Hf4ZrSe9Te (P3m1)

The starting structure is that of HfSe2 (P-3m1), with 1/10 of the Se replaced by Te and 1/5 of the Hf replaced by Zr in one ordered arrangement.

Method
GPAW relaxed the cell in PBE+D3(BJ), with GPAW's PBE PAW data sets, plane waves to 550 eV, Gaussian smearing of 0.1 eV, D3(BJ) dispersion. That geometry also served for r2SCAN+rVV10 (VASP).

Computing times, on virtual CPUs of a shared server
Method | k-points | One run
PBE+D3(BJ) (GPAW) | 9×9×1 | 2.5 min on 6 CPUs
r2SCAN+rVV10 (VASP) | 9×9×1 | not given
One run is the wall time to compute the 15-atom cell from scratch, at fixed geometry with those k-points, plus any analysis of its bands, orbitals and charges, which differs between methods.

The density of states is a broadened average over interpolated bands, and can be 20% or more from the value at the Fermi level itself.

Structure
Trigonal, P3m1 (No. 156), with a = 3.732 Å, c = 30.658 Å
Se 1a (0, 0, 0.8510), 1b (1/3, 2/3, 0.9459), 1a (0, 0, 0.6530), 1b (1/3, 2/3, 0.7478), 1a (0, 0, 0.4561), 1b (1/3, 2/3, 0.5498), 1b (1/3, 2/3, 0.3517), 1a (0, 0, 0.0491), 1b (1/3, 2/3, 0.1437)
Zr 1c (2/3, 1/3, 0.4041)
Te 1a (0, 0, 0.2560)
Hf 1c (2/3, 1/3, 0.9974), 1c (2/3, 1/3, 0.7994), 1c (2/3, 1/3, 0.6014), 1c (2/3, 1/3, 0.1938)

Properties
Property | PBE+D3(BJ) | r2SCAN+rVV10
Formation energy (eV/atom) | −1.286 | n/a
Volume per atom (Å³) | 24.65 | n/a
Density of states within 0.4 eV of E_F (states/eV per atom) | 0.14 | 0.09

It has no band gap in PBE+D3(BJ), and the states at the Fermi level are mainly Hf d and Se p.